Computed properties of Sr2ScBiO6 (P4/mmm)

Sr2ScBiO6 was built from Sr2ScNbO6 (P4/mmm; itself made from SrTiO3 by substitution) by replacing Nb by Bi.

VASP relaxed the cell in PBE, with PBE PAW potentials (O, Sc_sv, Sr_sv, Bi_d), a 520 eV cutoff, Gaussian smearing of 0.02 eV. That geometry also served for the hybrid HSE06 (VASP). A copy was also relaxed with the machine-learned potential SevenNet-l3i5+D3(BJ).

Computing times, on virtual CPUs of a shared server
Method | k-points | One run
PBE (VASP) | 6×6×3 | 3 min on 1 CPU
r2SCAN (VASP) | 6×6×3 | 4.3 min on 2 CPUs
HSE06 (VASP) | 3×3×2 | 11 min on 2 CPUs
SevenNet-l3i5+D3(BJ) | n/a | under 1 s on 1 CPU
One run is the wall time to compute the 10-atom cell from scratch, at fixed geometry with those k-points, plus any analysis of its bands, orbitals and charges, which differs between methods.

A machine-learned potential finds that this structure, once disturbed, distorts and gains at least 76 meV per atom. The HSE06 k-mesh misses a band edge, which was reached by a step of 0.36 eV along the PBE bands. Spin-orbit coupling is left out of the properties listed below, though the crystal holds Bi.

The crystal is tetragonal (P4/mmm). Its primitive cell in JSON:
{"lattice_angstrom": [[4.1884, 0.0, 0.0], [0.0, 4.1884, 0.0], [0.0, 0.0, 8.3567]], "species": ["O", "O", "O", "O", "O", "O", "Sc", "Sr", "Sr", "Bi"], "fractional": [[0.0, 0.5, 0.0], [0.5, 0.0, 0.0], [0.5, 0.5, 0.753], [0.0, 0.5, 0.5], [0.5, 0.0, 0.5], [0.5, 0.5, 0.247], [0.5, 0.5, 0.5], [0.0, 0.0, 0.7166], [0.0, 0.0, 0.2834], [0.5, 0.5, 0.0]]}

Property | Method and value
Band gap (eV) | PBE gives 0.00, HSE06 gives 0.41
Formation energy (eV/atom) | PBE gives −2.339, SevenNet-l3i5+D3(BJ) gives −2.443
Volume per atom (Å³) | PBE gives 14.66, SevenNet-l3i5+D3(BJ) gives 14.41
Bulk modulus (GPa) | SevenNet-l3i5+D3(BJ) gives 125

It has no band gap in PBE.

At 0 K, SevenNet-l3i5+D3(BJ) finds it unstable, with imaginary vibration at the zone centre (down to 74i cm⁻¹).